Relaxed structures: CeMg

A uniaxial stress strained CeMg along [001]. Positive strain is tensile. The atoms and the rest of the lattice relaxed, so that the only stress is the imposed one.

CeMg (Pm-3m), relaxed in PBEsol (GPAW):
{"group": "Pm-3m", "cell": {"a": 3.757}, "sites": [["Ce", "1a", 0, 0, 0], ["Mg", "1b", 0.5, 0.5, 0.5]]}

CeMg (Pm-3m), +0.8% uniaxial strain along [001], relaxed in PBEsol (GPAW):
{"group": "P4/mmm", "cell": {"a": 3.744, "c": 3.787}, "sites": [["Ce", "1a", 0, 0, 0], ["Mg", "1d", 0.5, 0.5, 0.5]]}

CeMg (Pm-3m), +1.6% uniaxial strain along [001], relaxed in PBEsol (GPAW):
{"group": "P4/mmm", "cell": {"a": 3.731, "c": 3.817}, "sites": [["Ce", "1a", 0, 0, 0], ["Mg", "1d", 0.5, 0.5, 0.5]]}

CeMg (Pm-3m), +2.4% uniaxial strain along [001], relaxed in PBEsol (GPAW):
{"group": "P4/mmm", "cell": {"a": 3.718, "c": 3.848}, "sites": [["Ce", "1a", 0, 0, 0], ["Mg", "1d", 0.5, 0.5, 0.5]]}

CeMg (Pm-3m), +2.4% uniaxial strain along [001], other dimensions held, relaxed in PBEsol (GPAW):
{"group": "P4/mmm", "cell": {"a": 3.757, "c": 3.848}, "sites": [["Ce", "1a", 0, 0, 0], ["Mg", "1d", 0.5, 0.5, 0.5]]}
